InGa3Al2N6 (Pmm2)

InGa3Al2N6 was derived from InGa3Al2P6 (Pmm2; itself made from GaAlP2 by substitution) by replacing P by N.

Method
r2SCAN: meta-GGA DFT (our DFT code), gave the structure
HSE06: hybrid DFT (our DFT code), at the r2SCAN geometry
PBEsol: plane-wave DFT (our DFT code), relaxed for itself

Computing times, on virtual CPUs of a shared AMD EPYC server
Method | k-points | One run
r2SCAN (our DFT code) | 8×3×6 | 78 s on 1 CPU
PBEsol (our DFT code) | 8×3×6 | 28 s on 1 CPU
r2SCAN+D4+SOC (our DFT code) | 8×3×6 | 2 min on 1 CPU
TASK (VASP) | 8×3×6 | not given
HSE06 (our DFT code) | 4×2×3 | 52 s on 1 CPU
DD-r2SCANH (our DFT code) | 4×2×3 | 62 s on 1 CPU
One run is the wall time to compute the 12-atom cell from scratch, at fixed geometry with those k-points, plus any analysis of its bands, orbitals and charges, which differs between methods. One run of DD-r2SCANH (our DFT code) leaves out the run for its permittivity.

For the thermal conductivity, force constants were fitted to randomly displaced supercells, with k-meshes of their own, for the phonons' Boltzmann equation with three-phonon, four-phonon and isotope scattering. The crystal is perfect, ordered and at its 0 K volume, and conduction and scattering by electrons are left out. With r2SCAN or PBEsol, half of about 90 measured crystals came within a fifth and nine in ten within a factor of 2, not counting the softest and most anharmonic, for which no value is given. A random alloy can conduct several times less than an ordered one, and tens of times less if its masses differ widely. A learned potential lacks long-range dipole forces, and is typically 10 to 25% from DFT.

Structure
The crystal is orthorhombic, Pmm2 (No. 25), with a = 3.199 Å, b = 9.679 Å, c = 4.519 Å. Its sites are Al 2h (1/2, 0.159, 0.502); N 2g (0, 0.162, 0.268), 2h (1/2, 0.313, 0.755), 1c (1/2, 0, 0.746), 1b (0, 1/2, 0.198); Ga 2g (0, 0.322, 0.000), 1a (0, 0, 0.002); In 1d (1/2, 1/2, 0.504).

Properties
Property | r2SCAN | HSE06 | PBEsol
Band gap (eV) | 1.88 | 2.68 | 1.43
Formation energy (eV/atom) | −0.843 | n/a | −0.744
Volume per atom (Å³) | 11.66 | n/a | 11.66
Mean lattice thermal conductivity at 300 K (W/(m K)) | 63.2 | n/a | 60.3

In r2SCAN the valence edge is mainly N p; the conduction edge is mainly N s and Ga s.

Stability
At 0 K, r2SCAN finds no imaginary vibration at the zone centre.